Relaxed structures: MgH4O2I2

In MgH4O2I2, every I atom was replaced by Cl or Br. Each began in the structure of MgH4O2I2, and the atoms and the lattice relaxed within its symmetry.

MgH4O2I2 (C2/m), relaxed in OFR2 (VASP):
{"group": "C2/m", "cell": {"a": 9.913, "b": 8.919, "c": 4.153, "beta": 114.1}, "sites": [["H", "8j", 0.0876, 0.2899, 0.0873], ["I", "4i", 0.2276, 0, 0.7221], ["Mg", "2a", 0, 0, 0], ["O", "4g", 0, 0.2235, 0]]}

MgH4O2I2 (C2/m), relaxed in r2SCAN+D3(BJ) (our DFT code):
{"group": "C2/m", "cell": {"a": 9.915, "b": 9.005, "c": 4.182, "beta": 113.64}, "sites": [["H", "8j", 0.0859, 0.2867, 0.0911], ["I", "4i", 0.2294, 0, 0.7165], ["Mg", "2a", 0, 0, 0], ["O", "4g", 0, 0.2221, 0]]}

MgH4O2Cl2 (C2/m), relaxed in r2SCAN (our DFT code) (doubtful: two programs disagree under PBEsol):
{"group": "C2/m", "cell": {"a": 7.376, "b": 8.532, "c": 3.658, "beta": 99.8}, "sites": [["Cl", "4i", 0.2404, 0, 0.5664], ["H", "8j", 0.0846, 0.3055, 0.16], ["Mg", "2a", 0, 0, 0], ["O", "4g", 0, 0.2374, 0]]}

MgH4O2Cl2 (C2/m), relaxed in PBEsol (our DFT code) (doubtful: two programs disagree under PBEsol):
{"group": "C2/m", "cell": {"a": 7.543, "b": 8.398, "c": 3.669, "beta": 102.43}, "sites": [["Cl", "4i", 0.2372, 0, 0.5912], ["H", "8j", 0.0901, 0.3106, 0.1576], ["Mg", "2a", 0, 0, 0], ["O", "4g", 0, 0.24, 0]]}

MgH4O2Cl2 (C2/m), relaxed in OFR2 (VASP):
{"group": "C2/m", "cell": {"a": 7.167, "b": 8.481, "c": 3.607, "beta": 99.1}, "sites": [["Cl", "4i", 0.2453, 0, 0.5619], ["H", "8j", 0.0867, 0.3068, 0.1657], ["Mg", "2a", 0, 0, 0], ["O", "4g", 0, 0.237, 0]]}

MgH4O2Cl2 (C2/m), relaxed in r2SCAN+D3(BJ) (our DFT code):
{"group": "C2/m", "cell": {"a": 7.22, "b": 8.467, "c": 3.63, "beta": 98.51}, "sites": [["Cl", "4i", 0.2444, 0, 0.5565], ["H", "8j", 0.0838, 0.3071, 0.1624], ["Mg", "2a", 0, 0, 0], ["O", "4g", 0, 0.2385, 0]]}

MgH4O2Br2 (C2/m), relaxed in r2SCAN (our DFT code):
{"group": "C2/m", "cell": {"a": 9.376, "b": 8.633, "c": 3.877, "beta": 113.88}, "sites": [["Br", "4i", 0.2209, 0, 0.7154], ["H", "8j", 0.0911, 0.3004, 0.0939], ["Mg", "2a", 0, 0, 0], ["O", "4g", 0, 0.2332, 0]]}

MgH4O2Br2 (C2/m), relaxed in OFR2 (VASP):
{"group": "C2/m", "cell": {"a": 9.269, "b": 8.517, "c": 3.806, "beta": 113.94}, "sites": [["Br", "4i", 0.2219, 0, 0.7186], ["H", "8j", 0.0936, 0.3039, 0.0961], ["Mg", "2a", 0, 0, 0], ["O", "4g", 0, 0.2345, 0]]}

MgH4O2Br2 (C2/m), held on the lattice of MgH4O2I2, relaxed in r2SCAN (our DFT code):
{"group": "C2/m", "cell": {"a": 10.068, "b": 9.046, "c": 4.234, "beta": 114.41}, "sites": [["Br", "4i", 0.2043, 0, 0.7003], ["H", "8j", 0.0852, 0.2894, 0.0873], ["Mg", "2a", 0, 0, 0], ["O", "4g", 0, 0.226, 0]]}

MgH4O2Br2 (C2/m), held on the lattice of MgH4O2I2, relaxed in PBEsol (our DFT code):
{"group": "C2/m", "cell": {"a": 9.979, "b": 8.869, "c": 4.216, "beta": 114.63}, "sites": [["Br", "4i", 0.2071, 0, 0.7042], ["H", "8j", 0.0875, 0.2966, 0.089], ["Mg", "2a", 0, 0, 0], ["O", "4g", 0, 0.2308, 0]]}

MgH4O2Br2 (C2/m), held on the lattice of MgH4O2I2, relaxed in r2SCAN+D3(BJ) (our DFT code):
{"group": "C2/m", "cell": {"a": 9.947, "b": 8.997, "c": 4.183, "beta": 114.0}, "sites": [["Br", "4i", 0.2068, 0, 0.6984], ["H", "8j", 0.0859, 0.291, 0.0904], ["Mg", "2a", 0, 0, 0], ["O", "4g", 0, 0.2271, 0]]}
